Relaxed structures: Si2N2O

Films of Si2N2O with (110) faces were cut to different thicknesses. Each has the bulk's composition, and bare surfaces. The in-plane lattice was held at the bulk's, and all atoms relaxed.

The (110) surface of Si2N2O (Cmc21), 4.7 Å film, relaxed in r2SCAN (VASP):
10
Lattice="5.2265 0 0 0 4.8559 0 0 0 16.2369" pbc="T T F"
N 4.068 1.859 6.574
Si 3.692 3.369 6.967
O 2.184 3.894 7.007
N 4.852 4.317 7.728
Si 4.671 1.164 7.952
Si 1.117 3.592 8.285
N 0.936 1.889 8.509
O 3.604 1.466 9.23
Si 2.096 0.941 9.27
N 1.72 4.287 9.663

The (110) surface of Si2N2O (Cmc21), 9.4 Å film, relaxed in r2SCAN (VASP):
20
Lattice="5.2265 0 0 0 4.8559 0 0 0 20.9545" pbc="T T F"
N 4.095 1.858 6.581
Si 3.733 3.36 6.996
O 2.249 3.936 7.123
N 4.9 4.314 7.721
Si 4.665 1.152 7.977
Si 1.117 3.553 8.269
N 0.932 1.871 8.555
O 3.571 1.325 9.212
Si 2.026 1.116 9.672
N 1.623 4.294 9.736
N 1.833 1.866 11.218
Si 1.429 3.544 11.283
O 5.111 3.753 11.743
N 2.523 4.299 12.4
Si 2.338 1.125 12.686
Si 4.017 3.58 12.977
N 3.782 1.886 13.233
O 1.206 1.508 13.831
Si 4.949 0.932 13.959
N 4.587 4.286 14.373

The (110) surface of Si2N2O (Cmc21), 14.2 Å film, relaxed in r2SCAN (VASP):
30
Lattice="5.2265 0 0 0 4.8559 0 0 0 25.6721" pbc="T T F"
N 4.098 1.856 6.598
Si 3.736 3.357 7.013
O 2.254 3.935 7.146
N 4.905 4.312 7.736
Si 4.667 1.15 7.994
Si 1.119 3.551 8.289
N 0.934 1.87 8.574
O 3.573 1.317 9.227
Si 2.028 1.117 9.694
N 1.617 4.294 9.759
N 1.847 1.869 11.237
Si 1.462 3.542 11.306
O 5.177 3.796 11.846
N 2.57 4.298 12.396
Si 2.334 1.117 12.715
Si 4.016 3.545 12.957
N 3.78 1.87 13.276
O 1.173 1.368 13.826
Si 4.888 1.114 14.366
N 4.503 4.297 14.435
N 4.733 1.866 15.913
Si 4.322 3.545 15.978
O 2.777 3.745 16.445
N 0.189 4.298 17.098
Si 0.004 1.123 17.383
Si 1.682 3.578 17.678
N 1.445 1.884 17.936
O 4.096 1.507 18.526
Si 2.613 0.93 18.659
N 2.252 4.284 19.074

The (110) surface of Si2N2O (Cmc21), 18.9 Å film, relaxed in r2SCAN (VASP):
40
Lattice="5.2265 0 0 0 4.8559 0 0 0 30.3897" pbc="T T F"
N 4.099 1.855 6.616
Si 3.736 3.356 7.033
O 2.254 3.933 7.165
N 4.904 4.31 7.757
Si 4.668 1.149 8.013
Si 1.119 3.55 8.308
N 0.934 1.869 8.593
O 3.573 1.317 9.245
Si 2.028 1.116 9.712
N 1.617 4.293 9.778
N 1.849 1.868 11.255
Si 1.464 3.541 11.325
O 5.18 3.794 11.869
N 2.572 4.297 12.414
Si 2.335 1.116 12.733
Si 4.016 3.544 12.977
N 3.779 1.87 13.297
O 1.171 1.363 13.841
Si 4.887 1.116 14.388
N 4.497 4.297 14.457
N 4.747 1.869 15.932
Si 4.356 3.544 16.001
O 2.846 3.791 16.548
N 0.238 4.298 17.093
Si 0.001 1.116 17.412
Si 1.682 3.544 17.656
N 1.445 1.87 17.976
O 4.064 1.367 18.521
Si 2.554 1.113 19.064
N 2.169 4.296 19.135
N 2.4 1.865 20.612
Si 1.989 3.544 20.677
O 0.444 3.745 21.145
N 3.083 4.297 21.797
Si 2.898 1.122 22.082
Si 4.576 3.577 22.377
N 4.339 1.882 22.633
O 1.763 1.505 23.225
Si 0.281 0.928 23.357
N 5.145 4.283 23.774
